Relaxed structures from a DFT study of interstitial Ru in C (Fd-3m)

They can include metastable forms and reference structures, such as a clean host or a free molecule. Learned potentials proposed many of the starting structures, and made any amorphous part.

A periodic cell (C280Ru, net moment 2 μB), relaxed in r2SCAN with forces of up to 0.12 eV/Å left:
281
Lattice="0 -7.1195 10.6792 -7.1195 -10.6792 0 10.6792 0 -7.1195" pbc="T T T"
C 4 -10.204 -6.69
C 9.352 -1.335 -6.669
C 3.099 -9.316 -5.791
C 4.888 -7.555 -5.789
C 6.668 -5.787 -5.792
C 8.432 -4.011 -5.818
C 8.45 -0.435 -5.782
C 2.175 -10.17 -4.895
C 3.995 -8.435 -4.898
C 5.78 -6.673 -4.899
C 7.556 -4.904 -4.905
C 5.788 -3.119 -4.896
C 9.322 -3.133 -4.934
C 7.563 -1.333 -4.895
C 3.032 -11.003 -4.001
C 1.299 -9.305 -4.008
C 4.882 -9.314 -3.999
C 3.106 -7.552 -4.009
C 6.664 -7.567 -4.006
C 4.895 -5.784 -4.009
C 6.677 -4.008 -4.011
C 4.898 -2.233 -4.004
C 8.449 -2.218 -3.999
C 6.667 -0.441 -4.003
C 2.149 -11.91 -3.097
C 0.403 -10.196 -3.113
C 3.976 -10.164 -3.092
C 2.206 -8.433 -3.119
C 5.779 -8.441 -3.111
C 0.435 -6.669 -3.12
C 4.004 -6.671 -3.121
C 7.552 -6.692 -3.12
C 2.225 -4.898 -3.119
C 5.79 -4.896 -3.121
C 4.009 -3.122 -3.116
C 7.565 -3.11 -3.119
C 5.781 -1.337 -3.114
C -2.23 -11.128 -2.22
C 1.269 -11.056 -2.218
C -0.471 -9.329 -2.225
C 3.095 -9.303 -2.212
C 1.323 -7.564 -2.237
C 4.894 -7.554 -2.223
C -0.451 -5.785 -2.23
C 3.117 -5.791 -2.237
C 6.678 -5.786 -2.23
C 1.336 -4.012 -2.228
C 4.903 -4.012 -2.233
C 8.453 -3.997 -2.239
C 3.118 -2.235 -2.222
C 6.672 -2.222 -2.226
C 4.887 -11.001 -2.144
C 2.899 -12.595 -2.011
C 2.223 -6.694 -1.359
C 4.016 -4.906 -1.351
C 2.182 -13.751 -1.292
C 0.417 -11.995 -1.324
C 3.984 -11.907 -1.261
C -1.351 -10.231 -1.33
C 2.203 -10.195 -1.319
C 5.782 -10.169 -1.286
C -3.12 -8.456 -1.33
C 0.431 -8.454 -1.341
C 4.001 -8.435 -1.325
C 7.572 -8.445 -1.329
C -1.338 -6.679 -1.338
C 5.792 -6.672 -1.336
C 0.447 -4.906 -1.344
C 7.574 -4.894 -1.342
C 2.231 -3.128 -1.338
C 5.793 -3.119 -1.344
C 4.002 -1.343 -1.331
C -0.453 -7.581 -0.458
C -2.229 -5.789 -0.454
C 1.339 -5.831 -0.488
C 4.905 -5.791 -0.45
C 8.467 -5.782 -0.451
C 3.129 -4.032 -0.472
C 4.906 -2.236 -0.456
C 3.128 -14.674 -0.439
C 1.294 -12.886 -0.405
C 4.885 -12.891 -0.439
C -4.012 -11.135 -0.431
C -0.465 -11.118 -0.435
C 3.104 -11.054 -0.382
C -2.237 -9.35 -0.44
C 1.32 -9.331 -0.437
C 4.896 -9.304 -0.412
C -4.01 -7.561 -0.447
C 3.116 -7.566 -0.448
C 6.684 -7.556 -0.441
C -0.439 -4.013 -0.446
C 6.682 -4.006 -0.45
C 1.339 -2.238 -0.439
C 4.005 -13.783 0.447
C 5.782 -12.005 0.449
C -1.344 -8.465 0.442
C 2.223 -8.454 0.449
C -4.899 -8.445 0.441
C -3.118 -6.677 0.44
C 0.443 -6.715 0.414
C 4.02 -6.694 0.438
C 7.579 -6.673 0.443
C 2.242 -4.978 0.371
C -1.336 -4.91 0.428
C 5.804 -4.905 0.436
C 9.35 -4.892 0.443
C 0.473 -3.134 0.448
C 4.036 -3.135 0.415
C 0.428 -13.788 0.463
C -1.347 -12.017 0.453
C 2.212 -11.992 0.471
C -3.127 -10.239 0.453
C 0.434 -10.231 0.451
C 4 -10.194 0.483
C 5.794 -8.44 0.461
C 2.212 -1.355 0.463
C 1.376 -4.134 1.227
C 1.335 -14.68 1.337
C -0.458 -12.904 1.347
C 3.109 -12.894 1.341
C -5.803 -11.069 1.324
C -2.243 -11.132 1.345
C 4.891 -11.114 1.343
C -4.012 -9.333 1.335
C -0.454 -9.35 1.338
C 6.681 -9.343 1.34
C -2.232 -7.576 1.328
C 1.335 -7.581 1.33
C 4.91 -7.569 1.342
C 8.464 -7.566 1.335
C -0.445 -5.846 1.287
C 3.14 -5.83 1.315
C 6.692 -5.791 1.332
C 10.238 -5.786 1.337
C 4.923 -4.029 1.323
C 3.144 -2.276 1.306
C 1.323 -11.115 1.351
C 3.114 -9.329 1.356
C -0.428 -2.215 1.356
C 2.408 -3.386 2.043
C 0.448 -4.985 2.149
C 4.004 -15.565 2.22
C -1.337 -13.8 2.227
C 2.221 -13.787 2.225
C -3.136 -12.031 2.24
C 0.435 -12.01 2.233
C 4.002 -12.008 2.228
C -6.761 -11.826 2.226
C -4.9 -10.2 2.225
C -1.344 -10.237 2.231
C 2.221 -10.229 2.236
C 5.786 -10.234 2.226
C -3.119 -8.453 2.223
C 0.443 -8.465 2.225
C 4.012 -8.455 2.236
C 7.578 -8.46 2.227
C -1.34 -6.703 2.21
C 2.238 -6.703 2.218
C 5.815 -6.696 2.227
C 9.347 -6.674 2.226
C 4.083 -4.978 2.21
C 7.569 -4.895 2.224
C -0.568 -4.195 2.923
C 1.546 -2.908 2.924
C 1.337 -16.461 3.114
C -0.443 -14.685 3.115
C 3.11 -14.674 3.11
C -2.232 -12.911 3.116
C 1.329 -12.899 3.117
C 4.891 -12.9 3.113
C -3.998 -11.067 3.133
C -0.454 -11.125 3.121
C 3.112 -11.122 3.119
C 6.67 -11.124 3.108
C -2.221 -9.333 3.119
C 1.333 -9.348 3.121
C 4.9 -9.349 3.119
C 8.462 -9.348 3.115
C -0.442 -7.577 3.112
C 3.128 -7.581 3.12
C 6.692 -7.578 3.115
C -2.256 -5.828 3.103
C 1.351 -5.824 3.104
C 4.942 -5.831 3.112
C 3.227 -4.133 3.076
C -5.918 -12.385 3.248
C -1.328 -15.582 4.003
C 2.218 -15.559 3.999
C -3.119 -13.808 3.981
C 0.439 -13.788 4.004
C 4 -13.787 4.001
C -1.344 -12.014 4.007
C 2.221 -12.011 4.006
C 5.782 -12.015 4.001
C -3.102 -10.204 4.01
C 0.441 -10.236 4.009
C 4.007 -10.238 4.007
C 7.557 -10.241 3.991
C -1.33 -8.454 4.006
C 2.231 -8.465 4.01
C 5.798 -8.467 4.007
C 0.457 -6.696 3.999
C 4.04 -6.715 4.009
C 7.567 -6.675 4.004
C -1.365 -4.957 3.967
C 2.305 -4.985 4.006
C -4.9 -11.821 4.092
Ru 0.277 -3.164 4.176
C -0.446 -16.462 4.896
C -2.228 -14.687 4.892
C 1.325 -14.672 4.892
C -4.029 -12.89 4.881
C -0.453 -12.9 4.895
C 3.111 -12.899 4.892
C -2.229 -11.117 4.896
C 1.331 -11.125 4.897
C 4.895 -11.126 4.893
C 3.118 -9.353 4.899
C 6.679 -9.351 4.892
C -4.003 -9.317 4.908
C -0.444 -9.347 4.898
C -2.222 -7.566 4.895
C 1.343 -7.581 4.899
C 4.912 -7.587 4.898
C -0.432 -5.812 4.887
C 3.165 -5.846 4.899
C 1.529 -4.196 5.023
C -3.101 -15.587 5.789
C 0.426 -15.553 5.783
C -4.858 -13.809 5.81
C -1.345 -13.788 5.783
C 2.218 -13.785 5.781
C -3.124 -12.008 5.782
C 0.44 -12.013 5.784
C 4.005 -12.014 5.782
C -1.335 -10.234 5.788
C 2.226 -10.24 5.787
C 0.449 -8.463 5.789
C 4.013 -8.469 5.789
C -1.326 -6.682 5.784
C 2.242 -6.706 5.795
C 5.786 -6.68 5.785
C 0.484 -4.957 5.82
C -2.222 -16.468 6.679
C -3.976 -14.686 6.703
C -0.461 -14.672 6.671
C -2.232 -12.899 6.674
C 1.329 -12.9 6.671
C -4.01 -11.109 6.683
C -0.447 -11.124 6.676
C 3.116 -11.128 6.673
C 1.337 -9.352 6.679
C -2.222 -9.344 6.678
C -0.439 -7.574 6.68
C 3.122 -7.583 6.683
C 1.347 -5.83 6.711
C -3.115 -17.36 7.57
C -4.888 -15.582 7.578
C -1.348 -15.565 7.567
C -3.107 -13.792 7.578
C -1.338 -12.013 7.563
C -3.111 -10.233 7.57
C 0.447 -10.239 7.567
C -1.329 -8.46 7.568
C 2.229 -8.467 7.572
C 0.452 -6.698 7.585
C -4.004 -16.471 8.464
C -5.785 -14.679 8.454
C -2.228 -14.681 8.46
C -4.007 -12.9 8.455
C -2.224 -11.124 8.456
C -0.441 -9.35 8.459
C 1.337 -7.581 8.469
C -4.897 -13.789 9.343
C -3.117 -12.014 9.341
C -1.328 -10.24 9.347
C -4.897 -17.361 9.353
C 0.449 -8.465 9.354
C -5.789 -16.45 10.226
C -0.442 -7.562 10.236

A periodic cell (C280Ru, charge -1, net moment 1 μB), relaxed in r2SCAN with forces of up to 0.12 eV/Å left:
281
Lattice="0 -7.1195 10.6792 -7.1195 -10.6792 0 10.6792 0 -7.1195" pbc="T T T"
C 3.994 -10.229 -6.678
C 9.315 -1.316 -6.66
C 3.093 -9.356 -5.798
C 4.888 -7.567 -5.786
C 6.672 -5.79 -5.778
C 8.453 -4.009 -5.776
C 8.453 -0.524 -5.593
C 3.99 -8.462 -4.901
C 5.779 -6.682 -4.892
C 7.563 -4.907 -4.883
C 9.339 -3.12 -4.881
C 2.236 -10.251 -4.834
C 5.78 -3.188 -4.819
C 7.558 -1.416 -4.777
C 3.13 -11.123 -3.973
C 1.33 -9.343 -3.969
C 4.889 -9.348 -4.006
C 3.102 -7.575 -4.006
C 6.673 -7.569 -4.006
C 4.885 -5.801 -3.998
C 6.668 -4.052 -3.958
C 4.873 -2.244 -3.965
C 8.45 -2.269 -3.941
C 6.646 -0.467 -3.937
C 2.23 -12.021 -3.09
C 0.434 -10.237 -3.086
C 4.014 -10.237 -3.1
C 2.219 -8.456 -3.101
C 5.782 -8.458 -3.12
C 0.435 -6.669 -3.1
C 3.996 -6.686 -3.117
C 7.566 -6.681 -3.118
C 2.216 -4.903 -3.117
C 5.778 -4.923 -3.095
C 3.988 -3.126 -3.099
C 7.563 -3.146 -3.078
C 5.764 -1.346 -3.076
C 3.123 -12.9 -2.219
C -2.246 -11.127 -2.198
C 1.334 -11.119 -2.213
C 4.904 -11.123 -2.221
C -0.455 -9.342 -2.205
C 3.116 -9.344 -2.218
C 1.326 -7.562 -2.219
C 4.89 -7.57 -2.23
C -0.447 -5.782 -2.216
C 3.104 -5.79 -2.231
C 6.673 -5.798 -2.222
C 1.33 -4.01 -2.224
C 4.883 -4.011 -2.222
C 8.459 -4.015 -2.216
C 3.099 -2.23 -2.212
C 6.665 -2.227 -2.211
C 7.572 -8.458 -1.351
C 2.234 -13.786 -1.342
C 0.444 -12.002 -1.337
C 4.014 -12.01 -1.331
C -1.346 -10.232 -1.321
C 2.228 -10.23 -1.328
C 5.793 -10.238 -1.34
C -3.124 -8.45 -1.322
C 0.439 -8.452 -1.325
C 4.004 -8.456 -1.338
C -1.339 -6.671 -1.324
C 2.212 -6.677 -1.341
C 5.783 -6.68 -1.344
C 0.446 -4.899 -1.329
C 3.992 -4.896 -1.344
C 7.57 -4.895 -1.345
C 2.213 -3.117 -1.329
C 5.777 -3.105 -1.344
C 3.989 -1.335 -1.321
C 3.131 -14.671 -0.468
C 1.34 -12.877 -0.467
C 4.903 -9.341 -0.452
C 3.099 -7.561 -0.463
C 6.683 -7.562 -0.466
C 4.885 -5.774 -0.472
C 8.469 -5.779 -0.473
C 6.672 -3.973 -0.483
C 4.904 -12.898 -0.447
C -4.018 -11.122 -0.437
C -0.45 -11.12 -0.441
C 3.124 -11.114 -0.443
C -2.233 -9.342 -0.436
C 1.334 -9.342 -0.44
C -4.007 -7.56 -0.439
C -0.448 -7.563 -0.437
C -2.225 -5.782 -0.438
C 1.332 -5.786 -0.445
C -0.436 -4.014 -0.443
C 3.106 -4.004 -0.445
C 1.323 -2.221 -0.441
C 4.885 -2.221 -0.444
C 4.016 -13.785 0.436
C 0.453 -13.749 0.396
C -1.341 -12.01 0.444
C 2.233 -12 0.437
C 5.793 -12.012 0.443
C -3.123 -10.233 0.45
C 0.443 -10.232 0.446
C 4.016 -10.226 0.447
C -4.899 -8.452 0.447
C 2.225 -8.453 0.445
C 5.797 -8.448 0.418
C 0.445 -6.675 0.449
C 3.973 -6.668 0.405
C 7.58 -6.663 0.402
C 2.216 -4.891 0.444
C 9.37 -4.872 0.397
C 5.785 -4.845 0.38
C 3.996 -3.107 0.442
C 2.213 -1.331 0.449
C -1.338 -8.454 0.45
C -3.116 -6.674 0.451
C -1.333 -4.896 0.452
C 0.437 -3.111 0.45
C 1.352 -14.607 1.249
C 8.524 -7.565 1.245
C 6.674 -5.707 1.233
C -4.013 -12.899 1.333
C -0.444 -12.895 1.322
C 3.127 -12.888 1.324
C -5.795 -11.12 1.335
C -2.23 -11.123 1.334
C 1.336 -11.12 1.331
C 4.905 -11.117 1.338
C 6.711 -9.367 1.281
C -4.01 -9.343 1.337
C -0.446 -9.344 1.335
C 3.122 -9.34 1.337
C -2.226 -7.565 1.338
C 1.337 -7.565 1.336
C 4.874 -7.528 1.27
C -0.444 -5.786 1.338
C 3.105 -5.777 1.326
C 10.308 -5.767 1.253
C 1.329 -3.999 1.335
C 4.89 -3.989 1.318
C -0.456 -2.216 1.339
C 5.69 -6.493 2.019
C 7.726 -8.545 2.05
C 9.447 -6.633 2.098
C 7.607 -4.786 2.091
C 4.029 -15.559 2.201
C -1.332 -13.795 2.215
C 2.237 -13.768 2.198
C -6.68 -12.009 2.232
C -3.118 -12.015 2.222
C 0.444 -12.013 2.218
C 4.01 -12.009 2.223
C -4.9 -10.235 2.224
C -1.336 -10.236 2.222
C 2.225 -10.237 2.225
C 5.798 -10.234 2.236
C -3.117 -8.456 2.225
C 0.447 -8.457 2.223
C 4.011 -8.445 2.234
C -1.332 -6.678 2.226
C 2.228 -6.674 2.223
C 0.446 -4.894 2.225
C 3.982 -4.865 2.219
C 2.216 -3.106 2.224
C 1.512 -16.282 2.843
C -0.421 -14.689 3.095
C 3.142 -14.654 3.098
C -5.788 -12.898 3.112
C -2.224 -12.908 3.108
C 1.33 -12.909 3.106
C 4.903 -12.897 3.115
C 3.091 -11.15 3.12
C -4.006 -11.125 3.111
C -0.446 -11.128 3.108
C 6.679 -11.123 3.125
C 8.482 -9.356 3.095
C -2.224 -9.347 3.11
C 1.336 -9.348 3.111
Ru 6.473 -7.727 3.131
C -0.44 -7.567 3.11
C 3.12 -7.565 3.117
C -2.222 -5.791 3.115
C 1.34 -5.784 3.11
C 4.882 -5.748 3.081
C -0.442 -4.005 3.115
C 3.104 -3.991 3.106
C 4.846 -9.403 3.166
C 7.742 -6.468 3.304
C -1.317 -15.599 4.01
C 2.249 -15.546 3.955
C -3.113 -13.798 4
C 0.442 -13.803 3.993
C 4.015 -13.783 3.996
C -4.893 -12.014 4.002
C -1.334 -12.021 3.997
C 2.209 -12.032 4.001
C 5.786 -12.018 4.012
C 3.957 -10.285 4.017
C -3.113 -10.238 3.998
C 0.445 -10.241 3.997
C 7.558 -10.238 4.019
C -1.33 -8.459 3.996
C 2.225 -8.46 4.002
C 0.453 -6.676 3.996
C 4.009 -6.684 4.006
C -1.33 -4.897 4.002
C 2.228 -4.891 3.999
C 0.448 -3.111 4.003
C 5.536 -8.723 4.336
C 7.447 -6.797 4.53
C -2.218 -14.693 4.893
C 1.316 -14.704 4.878
C -4 -12.908 4.887
C -0.448 -12.913 4.889
C 3.104 -12.918 4.893
C 4.882 -11.157 4.917
C -2.222 -11.132 4.883
C 1.325 -11.136 4.893
C -0.438 -9.351 4.881
C 3.087 -9.359 4.912
C -4.001 -9.348 4.886
C -2.218 -7.568 4.882
C 1.345 -7.567 4.882
C -0.435 -5.783 4.88
C 3.122 -5.785 4.889
C 1.342 -4 4.885
C 6.651 -9.429 5.003
C 4.818 -7.59 4.998
C -0.525 -16.465 5.087
C -3.118 -15.578 5.793
C 0.423 -15.561 5.844
C -4.889 -13.792 5.781
C -1.336 -13.798 5.787
C 2.212 -13.812 5.778
C -3.112 -12.024 5.773
C 0.438 -12.024 5.781
C 3.992 -12.036 5.793
C -1.329 -10.243 5.768
C 2.209 -10.247 5.79
C 0.46 -8.459 5.762
C -1.32 -6.674 5.761
C 2.231 -6.675 5.777
C 0.458 -4.888 5.767
C 3.938 -8.461 5.854
C 5.702 -6.679 5.902
C -2.209 -9.353 6.646
C -0.413 -7.567 6.633
C 1.357 -5.779 6.649
C -2.274 -16.467 6.74
C -4.001 -14.68 6.673
C -0.453 -14.668 6.706
C -2.224 -12.907 6.672
C 1.325 -12.913 6.672
C -3.994 -11.138 6.656
C -0.447 -11.131 6.67
C 3.103 -11.135 6.679
C 1.327 -9.351 6.676
C 3.073 -7.57 6.717
C -3.104 -10.263 7.527
C -1.289 -8.453 7.504
C 0.485 -6.667 7.518
C -3.152 -17.353 7.607
C -4.888 -15.568 7.559
C -1.352 -15.568 7.594
C -3.113 -13.791 7.567
C -1.334 -12.019 7.564
C 0.444 -10.241 7.562
C 2.201 -8.459 7.585
C -5.769 -14.671 8.446
C -0.437 -9.346 8.444
C -4.022 -16.46 8.475
C -2.231 -14.678 8.47
C -3.998 -12.898 8.456
C -2.217 -11.131 8.45
C 1.326 -7.562 8.458
C -4.887 -13.786 9.343
C -3.11 -12.011 9.348
C -1.31 -10.253 9.346
C 0.432 -8.449 9.347
C -4.908 -17.35 9.355
C -5.79 -16.457 10.234
C -0.457 -7.536 10.224

A periodic cell (C280Ru, charge +1, net moment 1 μB), relaxed in r2SCAN:
281
Lattice="0 -7.1195 10.6792 -7.1195 -10.6792 0 10.6792 0 -7.1195" pbc="T T T"
C 4.002 -10.23 -6.676
C 9.331 -1.326 -6.66
C 3.103 -9.353 -5.793
C 4.893 -7.565 -5.785
C 6.675 -5.789 -5.778
C 8.457 -4.01 -5.775
C 8.468 -0.524 -5.601
C 3.997 -8.458 -4.897
C 5.782 -6.68 -4.891
C 7.564 -4.905 -4.884
C 9.343 -3.12 -4.881
C 2.242 -10.243 -4.834
C 5.775 -3.176 -4.827
C 7.559 -1.409 -4.78
C 3.132 -11.124 -3.973
C 1.333 -9.341 -3.969
C 4.893 -9.347 -4.005
C 3.107 -7.572 -4.005
C 6.675 -7.568 -4.006
C 4.889 -5.797 -3.999
C 6.671 -4.041 -3.966
C 4.875 -2.241 -3.967
C 8.455 -2.266 -3.944
C 6.65 -0.463 -3.938
C 2.231 -12.02 -3.089
C 0.438 -10.235 -3.084
C 4.015 -10.235 -3.1
C 2.224 -8.454 -3.1
C 5.784 -8.457 -3.119
C 0.439 -6.669 -3.101
C 3.999 -6.682 -3.116
C 7.567 -6.679 -3.118
C 2.219 -4.902 -3.117
C 5.779 -4.916 -3.099
C 3.99 -3.125 -3.099
C 7.564 -3.141 -3.08
C 5.766 -1.345 -3.077
C 3.124 -12.901 -2.217
C -2.242 -11.125 -2.199
C 1.336 -11.12 -2.21
C 4.904 -11.123 -2.221
C -0.453 -9.341 -2.204
C 3.118 -9.344 -2.217
C 1.328 -7.562 -2.218
C 4.892 -7.568 -2.23
C -0.444 -5.784 -2.217
C 3.106 -5.789 -2.231
C 6.675 -5.794 -2.224
C 1.334 -4.011 -2.225
C 4.886 -4.009 -2.222
C 8.46 -4.013 -2.216
C 3.103 -2.229 -2.213
C 6.668 -2.227 -2.21
C 7.573 -8.459 -1.353
C 2.234 -13.787 -1.339
C 0.445 -12.005 -1.333
C 4.014 -12.01 -1.33
C -1.343 -10.232 -1.32
C 2.229 -10.23 -1.327
C 5.793 -10.237 -1.34
C -3.12 -8.45 -1.323
C 0.442 -8.452 -1.324
C 4.005 -8.454 -1.338
C -1.336 -6.672 -1.325
C 2.214 -6.675 -1.341
C 5.783 -6.677 -1.346
C 0.449 -4.901 -1.331
C 3.993 -4.893 -1.345
C 7.569 -4.894 -1.344
C 2.217 -3.117 -1.331
C 5.777 -3.104 -1.342
C 3.992 -1.334 -1.322
C 3.13 -14.672 -0.463
C 1.341 -12.882 -0.46
C 4.901 -9.343 -0.452
C 3.099 -7.562 -0.463
C 6.683 -7.563 -0.468
C 4.884 -5.774 -0.473
C 8.468 -5.778 -0.471
C 6.673 -3.976 -0.479
C 4.903 -12.899 -0.445
C -4.014 -11.122 -0.437
C -0.448 -11.12 -0.439
C 3.123 -11.116 -0.442
C -2.23 -9.341 -0.435
C 1.335 -9.342 -0.439
C -4.005 -7.56 -0.438
C -0.447 -7.563 -0.437
C -2.223 -5.784 -0.438
C 1.333 -5.787 -0.445
C -0.431 -4.017 -0.442
C 3.107 -4.003 -0.446
C 1.329 -2.224 -0.441
C 4.887 -2.22 -0.443
C 0.45 -13.756 0.406
C 4.015 -13.786 0.439
C -1.34 -12.009 0.446
C 2.233 -12.002 0.44
C 5.795 -12.013 0.443
C 0.445 -10.232 0.448
C 4.016 -10.227 0.448
C -4.896 -8.452 0.448
C 2.224 -8.451 0.445
C 5.797 -8.448 0.417
C 0.445 -6.675 0.448
C 3.969 -6.664 0.402
C 7.578 -6.667 0.402
C 2.216 -4.89 0.443
C 9.366 -4.876 0.406
C 5.778 -4.846 0.381
C 0.442 -3.113 0.449
C 3.995 -3.105 0.442
C 2.217 -1.331 0.449
C -3.12 -10.232 0.45
C -1.337 -8.453 0.451
C -3.114 -6.674 0.451
C -1.331 -4.898 0.451
C 8.531 -7.574 1.24
C 6.668 -5.709 1.238
C 1.352 -14.619 1.265
C -4.012 -12.898 1.334
C -0.444 -12.894 1.325
C 3.127 -12.889 1.326
C -5.79 -11.121 1.337
C -2.228 -11.122 1.335
C 1.338 -11.12 1.333
C 4.904 -11.118 1.336
C 6.71 -9.38 1.276
C -4.007 -9.343 1.337
C -0.445 -9.344 1.336
C 3.12 -9.341 1.336
C -2.224 -7.565 1.338
C 1.335 -7.564 1.336
C 4.862 -7.533 1.273
C -0.443 -5.786 1.339
C 3.101 -5.776 1.326
C 10.299 -5.769 1.266
C 1.33 -4 1.337
C 4.887 -3.986 1.32
C -0.448 -2.221 1.343
C 7.762 -8.591 2.031
C 5.647 -6.474 2.023
C 9.446 -6.658 2.107
C 7.581 -4.793 2.104
C 4.029 -15.56 2.208
C -1.336 -13.79 2.216
C 2.238 -13.769 2.206
C -6.675 -12.009 2.233
C -3.117 -12.013 2.223
C 0.446 -12.011 2.22
C 4.012 -12.009 2.225
C -4.897 -10.233 2.225
C -1.335 -10.235 2.223
C 2.226 -10.235 2.226
C 5.802 -10.241 2.234
C -3.115 -8.456 2.225
C 0.447 -8.456 2.223
C 4.001 -8.442 2.232
C -1.332 -6.677 2.226
C 2.224 -6.671 2.223
C 0.446 -4.894 2.226
C 3.974 -4.86 2.217
C 2.216 -3.104 2.225
C 1.518 -16.283 2.87
C -0.429 -14.68 3.101
C 3.147 -14.651 3.103
C -5.786 -12.899 3.115
C -2.225 -12.905 3.11
C 1.335 -12.903 3.108
C 4.905 -12.896 3.115
C -4.005 -11.124 3.112
C -0.444 -11.126 3.109
C 3.101 -11.14 3.119
C 6.681 -11.129 3.124
C 8.495 -9.374 3.103
C -2.223 -9.346 3.111
C 1.336 -9.347 3.112
Ru 6.526 -7.704 3.057
C -0.44 -7.566 3.111
C 3.113 -7.563 3.117
C -2.22 -5.789 3.116
C 1.337 -5.783 3.112
C 4.865 -5.743 3.095
C -0.441 -4.006 3.117
C 3.101 -3.988 3.11
C 4.86 -9.384 3.153
C 7.757 -6.474 3.318
C -1.328 -15.585 4.013
C 2.259 -15.539 3.971
C -3.115 -13.794 4.001
C 0.445 -13.796 3.997
C 4.019 -13.781 4
C -4.891 -12.013 4.003
C -1.333 -12.019 3.997
C 2.216 -12.025 4.004
C 5.787 -12.018 4.013
C 3.969 -10.273 4.023
C -3.112 -10.237 3.998
C 0.447 -10.24 3.998
C 7.561 -10.245 4.016
C -1.329 -8.458 3.996
C 2.224 -8.459 4.004
C 0.451 -6.675 3.998
C 3.997 -6.68 4.009
C -1.33 -4.896 4.003
C 2.225 -4.89 4.001
C 0.449 -3.111 4.005
C 5.583 -8.663 4.302
C 7.437 -6.801 4.53
C -2.223 -14.686 4.897
C 1.321 -14.695 4.884
C -4 -12.907 4.889
C -0.447 -12.909 4.89
C 3.109 -12.913 4.894
C 4.886 -11.15 4.915
C -2.221 -11.131 4.883
C 1.329 -11.133 4.893
C 3.092 -9.356 4.911
C -4.001 -9.347 4.886
C -0.437 -9.35 4.881
C -2.217 -7.567 4.882
C 1.343 -7.566 4.884
C -0.435 -5.782 4.883
C 3.117 -5.782 4.894
C 1.341 -4 4.89
C 6.66 -9.417 4.996
C 4.824 -7.579 4.993
C -0.528 -16.449 5.076
C -3.119 -15.575 5.794
C 0.431 -15.555 5.843
C -4.89 -13.791 5.783
C -1.334 -13.795 5.788
C 2.217 -13.806 5.781
C -3.11 -12.024 5.773
C 0.442 -12.022 5.78
C 3.995 -12.031 5.793
C -1.326 -10.245 5.766
C 2.213 -10.246 5.79
C 0.461 -8.459 5.763
C 3.945 -8.464 5.849
C -1.32 -6.674 5.763
C 2.229 -6.675 5.78
C 0.456 -4.889 5.772
C 5.707 -6.677 5.898
C -2.207 -9.355 6.642
C -0.412 -7.566 6.634
C -2.27 -16.462 6.736
C -4.002 -14.679 6.675
C -0.452 -14.667 6.705
C -2.223 -12.907 6.673
C 1.328 -12.91 6.673
C -3.995 -11.139 6.655
C -0.443 -11.131 6.669
C 3.106 -11.133 6.679
C 1.332 -9.351 6.675
C 3.081 -7.567 6.711
C 1.354 -5.778 6.655
C -3.098 -10.269 7.522
C -1.283 -8.462 7.499
C 0.481 -6.671 7.525
C -3.146 -17.353 7.604
C -4.888 -15.568 7.562
C -1.348 -15.568 7.593
C -3.112 -13.792 7.567
C -1.33 -12.022 7.561
C 0.449 -10.243 7.56
C 2.207 -8.459 7.582
C -5.77 -14.672 8.448
C -2.214 -11.137 8.448
C -0.43 -9.351 8.442
C -4.019 -16.46 8.474
C -2.23 -14.678 8.47
C -3.998 -12.9 8.456
C 1.332 -7.563 8.458
C -4.886 -13.787 9.345
C -3.107 -12.016 9.347
C -1.302 -10.264 9.341
C 0.442 -8.455 9.345
C -4.903 -17.35 9.355
C -5.785 -16.457 10.236
C -0.444 -7.547 10.227
